Relaxed structures: B6AlSb7

A uniaxial stress strained B6AlSb7 along [100]. Positive strain is tensile. Indices refer to the conventional cell of the ordered crystal (Cm). On the cubic axes of the simpler crystal in which Al and B aren't told apart, [100] is of the type <611>. The atoms and the rest of the lattice relaxed, so that the only stress is the imposed one.

B6AlSb7 (Cm), -2.4% uniaxial strain along [100], relaxed in PBE (VASP):
{"group": "Cm", "cell": {"a": 16.359, "b": 3.837, "c": 9.399, "beta": 111.24}, "sites": [["Al", "2a", 0.0721, 0.5, 0.7129], ["B", "2a", 0.0011, 0, 0.0137], ["B", "2a", 0.1415, 0, 0.4114], ["B", "2a", 0.2202, 0.5, 0.147], ["B", "2a", 0.2938, 0, 0.8597], ["B", "2a", 0.3479, 0.5, 0.5692], ["B", "2a", 0.4245, 0, 0.2831], ["Sb", "2a", 0.0695, 0.5, 0.4353], ["Sb", "2a", 0.1472, 0, 0.1719], ["Sb", "2a", 0.2307, 0.5, 0.9105], ["Sb", "2a", 0.2789, 0, 0.6021], ["Sb", "2a", 0.3584, 0.5, 0.3293], ["Sb", "2a", 0.4312, 0, 0.0435], ["Sb", "2a", 0.4829, 0.5, 0.7602]]}

B6AlSb7 (Cm), -1.2% uniaxial strain along [100], relaxed in PBE (VASP):
{"group": "Cm", "cell": {"a": 16.56, "b": 3.825, "c": 9.4, "beta": 111.68}, "sites": [["Al", "2a", 0.072, 0.5, 0.7135], ["B", "2a", 0.0011, 0, 0.0137], ["B", "2a", 0.1416, 0, 0.4116], ["B", "2a", 0.2202, 0.5, 0.147], ["B", "2a", 0.2938, 0, 0.8598], ["B", "2a", 0.348, 0.5, 0.5691], ["B", "2a", 0.4248, 0, 0.2834], ["Sb", "2a", 0.0696, 0.5, 0.4356], ["Sb", "2a", 0.1471, 0, 0.1717], ["Sb", "2a", 0.2307, 0.5, 0.9102], ["Sb", "2a", 0.279, 0, 0.6019], ["Sb", "2a", 0.3584, 0.5, 0.3291], ["Sb", "2a", 0.4311, 0, 0.0434], ["Sb", "2a", 0.4827, 0.5, 0.7598]]}

B6AlSb7 (Cm), +1.2% uniaxial strain along [100], relaxed in PBE (VASP):
{"group": "Cm", "cell": {"a": 16.962, "b": 3.804, "c": 9.4, "beta": 112.49}, "sites": [["Al", "2a", 0.072, 0.5, 0.7147], ["B", "2a", 0.001, 0, 0.0137], ["B", "2a", 0.1417, 0, 0.4121], ["B", "2a", 0.2202, 0.5, 0.1469], ["B", "2a", 0.2938, 0, 0.8602], ["B", "2a", 0.3481, 0.5, 0.569], ["B", "2a", 0.4253, 0, 0.284], ["Sb", "2a", 0.0697, 0.5, 0.4361], ["Sb", "2a", 0.1467, 0, 0.1714], ["Sb", "2a", 0.2305, 0.5, 0.9095], ["Sb", "2a", 0.2792, 0, 0.6016], ["Sb", "2a", 0.3584, 0.5, 0.3288], ["Sb", "2a", 0.4309, 0, 0.0432], ["Sb", "2a", 0.4824, 0.5, 0.7589]]}

B6AlSb7 (Cm), +2.4% uniaxial strain along [100], relaxed in PBE (VASP):
{"group": "Cm", "cell": {"a": 17.164, "b": 3.794, "c": 9.401, "beta": 112.86}, "sites": [["Al", "2a", 0.0719, 0.5, 0.7152], ["B", "2a", 0.0009, 0, 0.0136], ["B", "2a", 0.1418, 0, 0.4123], ["B", "2a", 0.2202, 0.5, 0.1469], ["B", "2a", 0.2938, 0, 0.8603], ["B", "2a", 0.3482, 0.5, 0.5689], ["B", "2a", 0.4256, 0, 0.2843], ["Sb", "2a", 0.0699, 0.5, 0.4363], ["Sb", "2a", 0.1466, 0, 0.1713], ["Sb", "2a", 0.2304, 0.5, 0.9091], ["Sb", "2a", 0.2793, 0, 0.6015], ["Sb", "2a", 0.3584, 0.5, 0.3286], ["Sb", "2a", 0.4308, 0, 0.0431], ["Sb", "2a", 0.4823, 0.5, 0.7585]]}

B6AlSb7 (Cm), +2.4% uniaxial strain along [100], other dimensions held, relaxed in PBE (VASP):
{"group": "Cm", "cell": {"a": 17.164, "b": 3.814, "c": 9.432, "beta": 112.57}, "sites": [["Al", "2a", 0.072, 0.5, 0.7153], ["B", "2a", 0.0008, 0, 0.0133], ["B", "2a", 0.1418, 0, 0.4124], ["B", "2a", 0.2202, 0.5, 0.147], ["B", "2a", 0.2938, 0, 0.8606], ["B", "2a", 0.3483, 0.5, 0.569], ["B", "2a", 0.4256, 0, 0.2842], ["Sb", "2a", 0.0698, 0.5, 0.4363], ["Sb", "2a", 0.1466, 0, 0.1714], ["Sb", "2a", 0.2304, 0.5, 0.9093], ["Sb", "2a", 0.2793, 0, 0.6016], ["Sb", "2a", 0.3583, 0.5, 0.3284], ["Sb", "2a", 0.4308, 0, 0.043], ["Sb", "2a", 0.4823, 0.5, 0.7584]]}
